ScCuPdIn (F-43m)

ScCuPdIn was modelled from ScRhPdIn (I-4m2) by replacing Rh by Cu.

Method
Structure relaxed by r2SCAN in a DFT program. Relaxed separately: the hybrid HSE06.

Computing times, on virtual CPUs of a shared AMD EPYC server
Method | k-points | One run
r2SCAN | 11×11×11 | 57 s on 1 CPU
r2SCAN+SOC | 11×11×11 | 57 s on 1 CPU
HSE06 | 9×9×9 | 51 s on 6 CPUs
One run is the wall time to compute the 4-atom cell from scratch, at fixed geometry with those k-points, plus any analysis of its bands, orbitals and charges, which differs between methods.

The plasma energy is the unscreened one, from the bands' slopes on the Fermi surface, which was sampled on a fine grid of its own, and not on the k-mesh. It is not the plasmon's energy, which is shifted by transitions between bands. Among metals that have been measured, Drude fits to optical data mostly come within 10% of such values for simple and noble metals. They are up to about 40% lower for transition metals and their compounds, and lower still for strongly correlated ones. The resistivity is only the part that phonons cause in a perfect, ordered crystal, by the Boltzmann equation with harmonic phonons and no thermal expansion. In tests, half of 74 compounds measured 1.1 to 2 times r2SCAN's value, or 1.2 to 2.1 times PBEsol's, in part from their defects. A quarter measured more, carbides often several times as much, and a few about a third less than was computed. HSE06 tends to make a metal's bands too wide and its moments too large, so a GGA is often nearer to measurement.

Properties
Property | Method and value
Formation energy (eV/atom) | r2SCAN gives −0.610, HSE06 gives −0.697
Volume per atom (Å³) | r2SCAN gives 16.88, HSE06 gives 17.10
Resistivity from phonons at 300 K (mean over directions), in μΩ cm | r2SCAN gives 23.7
Drude plasma energy (mean over directions), in eV | r2SCAN gives 5.12

It has no band gap in r2SCAN, and the states at the Fermi level are mainly Sc d and In p. It has none in HSE06 either. The machine-learned potential MACE-MPA-0 has no result, as it relaxes the parent to another structure.

Stability
At 0 K, r2SCAN finds no imaginary vibration in a supercell of 256 atoms.

Structure
The crystal is cubic (F-43m). Its primitive cell in fractional coordinates:
a, b, c = 4.571, 4.571, 4.571 Å; α, β, γ = 120°, 120°, 90°
Sc 0 0 0
Cu 0.25 0.75 0.5
Pd 0.75 0.25 0.5
In 0.5 0.5 0